Crystal record: CaAgZn2 (R3m)

The starting structure is a calculated one from the Alexandria database (agm003166793).

How was it computed?
The geometry is from r2SCAN (our DFT code, 500 eV cutoff) under symmetry constraints. Values from the hybrid HSE06 (our DFT code) follow a separate relaxation.

Computing times, on virtual CPUs of a shared AMD EPYC server
Method | k-points | One run
r2SCAN (our DFT code) | 9×9×9 | 56 s on 1 CPU
r2SCAN+SOC (our DFT code) | 9×9×9 | 2.4 min on 2 CPUs
HSE06 (our DFT code) | 7×7×7 | 74 s on 2 CPUs
One run is the wall time to compute the 4-atom cell from scratch, at fixed geometry with those k-points, plus any analysis of its bands, orbitals and charges, which differs between methods.

The plasma energy is the unscreened one, from the bands' slopes on the Fermi surface, which was sampled on a fine grid of its own, and not on the k-mesh. It is not the plasmon's energy, which is shifted by transitions between bands. Among metals that have been measured, Drude fits to optical data mostly come within 10% of such values for simple and noble metals. They are up to about 40% lower for transition metals and their compounds, and lower still for strongly correlated ones. The mean over directions is a root mean square, and can be far from the value in any one direction: here the values in the basal plane and along c differ by a factor of up to 1.7. The resistivity is only the part that phonons cause in a perfect, ordered crystal, by the Boltzmann equation with harmonic phonons and no thermal expansion. In tests, half of 74 compounds measured 1.1 to 2 times r2SCAN's value, or 1.2 to 2.1 times PBEsol's, in part from their defects. A quarter measured more, carbides often several times as much, and a few about a third less than was computed. The mean over directions is the inverse of the mean conductivity, and is near a polycrystal's value. HSE06 tends to make a metal's bands too wide and its moments too large, so a GGA is often nearer to measurement.

Where are the atoms?
The crystal is trigonal (R3m). Its primitive cell in fractional coordinates:
a, b, c = 4.413, 4.413, 5.643 Å; α, β, γ = 113.02°, 113.02°, 60°
Ca 0.9992 0.9992 0.9975
Zn 0.5122 0.5122 0.5367
Zn 0.2009 0.2009 0.6028
Ag 0.7982 0.7982 0.3945

What does the calculation predict?
Formation energy (eV/atom): r2SCAN gives −0.207, HSE06 gives −0.190
Volume per atom (Å³): r2SCAN gives 21.23, HSE06 gives 22.25
Resistivity from phonons at 300 K (mean over directions), in μΩ cm: r2SCAN gives 16.9
Drude plasma energy (mean over directions), in eV: r2SCAN gives 6.58

It has no band gap in r2SCAN. It has none in HSE06 either. Local-orbital LDA in the program SIESTA disagrees on the volume per atom, giving 19.29 Å³. MS0 in the program VASP has no result, as its relaxation didn't settle in 14 steps. mBEEF in the program VASP has no result, as its relaxation didn't settle in 14 steps.

What is known of its stability?
At 0 K, r2SCAN finds no imaginary vibration in a supercell of 256 atoms.